Crystal record: BaMgGa2Al (I-4m2)

BaMgGa2Al was derived from BaZnGa2Al (I-4m2) by replacing Zn by Mg.

How was it computed?
Structure relaxed by r2SCAN in our DFT code. Relaxed separately: the hybrid HSE06 (our DFT code), PBEsol (our DFT code) and the machine-learned potential PET-MAD-S 1.6.

Computing times, on virtual CPUs of a shared AMD EPYC server
Method | k-points | One run
r2SCAN (our DFT code) | 8×8×8 | 43 s on 1 CPU
PBEsol (our DFT code) | 8×8×8 | 26 s on 1 CPU
MS2 (GPAW) | 8×8×8 | not given
HSE06 (our DFT code) | 7×7×7 | 46 s on 4 CPUs
PET-MAD-S 1.6 | n/a | under 1 s on 1 CPU
One run is the wall time to compute the 5-atom cell from scratch, at fixed geometry with those k-points, plus any analysis of its bands, orbitals and charges, which differs between methods.

HSE06 tends to make a metal's bands too wide and its moments too large, so a GGA is often nearer to measurement. The density of states is a broadened average over interpolated bands, and can be 20% or more from the value at the Fermi level itself.

Where are the atoms?
The crystal is tetragonal (I-4m2). Its primitive cell in POSCAR format:
BaMgGa2Al
1.0
0 -4.5456 0
0 0 4.5456
-5.7721 -2.2728 -2.2728
Al Mg Ga Ba
1 1 2 1
Direct
0.75 0.75 0.5
0.25 0.25 0.5
0.3854 0.6146 0.2291
0.6146 0.3854 0.7709
0 0 0

What is known of its stability?
At 0 K, r2SCAN finds no imaginary vibration at the zone centre.

What does the calculation predict?
Property | r2SCAN | HSE06 | PBEsol | PET-MAD-S 1.6
Formation energy (eV/atom) | −0.428 | −0.404 | −0.391 | −0.434
Volume per atom (Å³) | 23.85 | 23.98 | 23.18 | 23.85
Bulk modulus (GPa) | n/a | 48 | 50 | 45
Density of states at E_F (states/eV per atom) | 0.33 | 0.29 | 0.37 | n/a
Shear modulus (GPa) | n/a | 38 | 37 | 36
Debye temperature from elasticity (K) | n/a | 331 | 325 | 318
Highest phonon at Γ (cm⁻¹) | 240 | 237 | 243 | 240

It has no band gap in r2SCAN, and the states at the Fermi level are mainly Ga p. It has none in HSE06 either.